Trigonal Cd2Sc3AlO8 from first principles

Cd2Sc3AlO8 was built from Zn2Ga3AlO8 (R-3m; itself made from ZnGa2O4 by substitution) by replacing Ga by Sc, then replacing Zn by Cd.

Method
Structure relaxed by r2SCAN in the program VASP. Also run on that structure: the hybrid HSE06 (VASP). Relaxed separately: PBEsol (VASP).

Computing times, on virtual CPUs of a shared Intel Xeon server
Method | k-points | One run
r2SCAN (VASP) | 7×7×7 | not given
r2SCAN (GPAW) | 7×7×7 | 18 min on 8 CPUs
PBEsol (VASP) | 7×7×7 | not given
LAK (VASP) | 7×7×7 | not given
HSE06 (VASP) | 4×4×4 | not given
One run is the wall time to compute the 14-atom cell from scratch, at fixed geometry with those k-points, plus any analysis of its bands, orbitals and charges, which differs between methods.

Structure
The crystal is trigonal (R-3m). Its primitive cell in fractional coordinates:
a, b, c = 6.201, 6.201, 6.201 Å; α, β, γ = 61.45°, 61.45°, 61.45°
O 0.7786 0.7786 0.1979
O 0.8021 0.2214 0.2214
O 0.2344 0.2344 0.2344
O 0.2214 0.8021 0.2214
O 0.7656 0.7656 0.7656
O 0.7786 0.1979 0.7786
O 0.2214 0.2214 0.8021
O 0.1979 0.7786 0.7786
Al 0 0 0
Cd 0.3778 0.3778 0.3778
Cd 0.6222 0.6222 0.6222
Sc 0.5 0 0
Sc 0 0 0.5
Sc 0 0.5 0

Sc has 6 O at 2.09 to 2.13 Å; Al has 6 O at 1.96 Å; Cd has 4 O at 2.15 to 2.20 Å.

Properties
Property | Method and value
Band gap (eV) | r2SCAN gives 3.05, HSE06 gives 4.08, PBEsol gives 2.50
Formation energy (eV/atom) | r2SCAN gives −3.014, PBEsol gives −2.805
Volume per atom (Å³) | r2SCAN gives 12.44, PBEsol gives 12.30
Harmonic-mean electron mass (m_e) | r2SCAN gives 0.364, PBEsol gives 0.331
Harmonic-mean hole mass (m_e) | r2SCAN gives 0.95, PBEsol gives 0.87

In r2SCAN the gap is direct; the valence edge is mainly O p; the conduction edge is mainly Cd s and O s.

Stability
At 0 K, the machine-learned potential SevenNet-l3i5 finds no imaginary vibration at the zone centre.